Relaxed structures: GeBiSbTe4

In a sheet of GeBiSbTe4, one Sb atom in 4 was replaced by Si, Sn or Hf. All runs used one cell of 28 atoms, in which the atoms and the in-plane lattice relaxed.

Si substituting for Sb in a sheet of GeBiSbTe4, 1 in 4, relaxed in PBEsol (GPAW):
28
Lattice="8.3715 0 0 -4.1858 7.2499 0 0 0 24.1145" pbc="T T F"
Te 0 0 6.494
Te 4.186 0.072 6.593
Te 2.155 3.589 6.593
Te 6.217 3.589 6.593
Bi 0 2.405 8.31
Bi -2.103 6.047 8.31
Bi 2.103 6.047 8.31
Bi 4.186 2.417 8.56
Te 0 4.833 10.426
Te 1.994 1.151 10.518
Te 6.378 1.151 10.518
Te 4.186 4.948 10.518
Si 0 0 12.439
Sb 4.186 0.004 12.383
Sb 2.097 3.623 12.383
Sb 6.275 3.623 12.383
Te 0 2.296 14.049
Te -2.198 6.102 14.049
Te 2.198 6.102 14.049
Te 4.186 2.417 14.144
Ge 0 4.833 16.022
Ge 2.085 1.204 16.131
Ge 6.287 1.204 16.131
Ge 4.186 4.842 16.131
Te 0 0 17.543
Te -2.067 3.64 17.487
Te 2.067 3.64 17.487
Te 0 7.22 17.487

Sn substituting for Sb in a sheet of GeBiSbTe4, 1 in 4, spin-polarized, relaxed in PBEsol (GPAW):
28
Lattice="8.4342 0 0 -4.2171 7.3043 0 0 0 24.1145" pbc="T T F"
Te 0 0 6.54
Te -2.101 3.657 6.54
Te 2.101 3.657 6.54
Te 0 7.295 6.54
Bi 0 2.428 8.328
Bi 4.217 2.435 8.321
Bi -2.115 6.09 8.328
Bi 2.115 6.09 8.328
Te 2.124 1.226 10.421
Te 6.31 1.226 10.421
Te 4.217 4.852 10.421
Te 0 4.87 10.452
Sn 0 0 12.316
Sb -2.093 3.661 12.424
Sb 2.093 3.661 12.424
Sb 0 7.287 12.424
Te 0 2.443 14.142
Te 4.217 2.435 14.145
Te -2.101 6.083 14.142
Te 2.101 6.083 14.142
Ge 0 4.87 16.095
Ge 2.118 1.223 16.164
Ge 6.316 1.223 16.164
Ge 4.217 4.858 16.164
Te 0 0 17.53
Te -2.107 3.653 17.529
Te 2.107 3.653 17.529
Te 0 7.302 17.529

Hf substituting for Sb in a sheet of GeBiSbTe4, 1 in 4, spin-polarized, relaxed in PBEsol (GPAW):
28
Lattice="8.4319 0 0 -4.216 7.3023 0 0 0 24.1145" pbc="T T F"
Te 0 0 6.541
Te 4.216 0.015 6.561
Te 2.121 3.644 6.561
Te 6.311 3.644 6.561
Bi 4.216 2.434 8.246
Bi 0 2.417 8.345
Bi -2.123 6.094 8.345
Bi 2.123 6.094 8.345
Te 0 4.868 10.438
Te 2.046 1.181 10.513
Te 6.386 1.181 10.513
Te 4.216 4.94 10.513
Hf 0 0 12.148
Sb -2.087 3.663 12.494
Sb 2.087 3.663 12.494
Sb 0 7.279 12.494
Te 0 2.227 14.008
Te -2.287 6.189 14.008
Te 2.287 6.189 14.008
Te 4.216 2.434 14.16
Ge 0 4.868 16.087
Ge 2.11 1.218 16.172
Ge 6.322 1.218 16.172
Ge 4.216 4.866 16.172
Te -2.087 3.663 17.529
Te 2.087 3.663 17.529
Te 0 7.278 17.529
Te 0 0 17.554
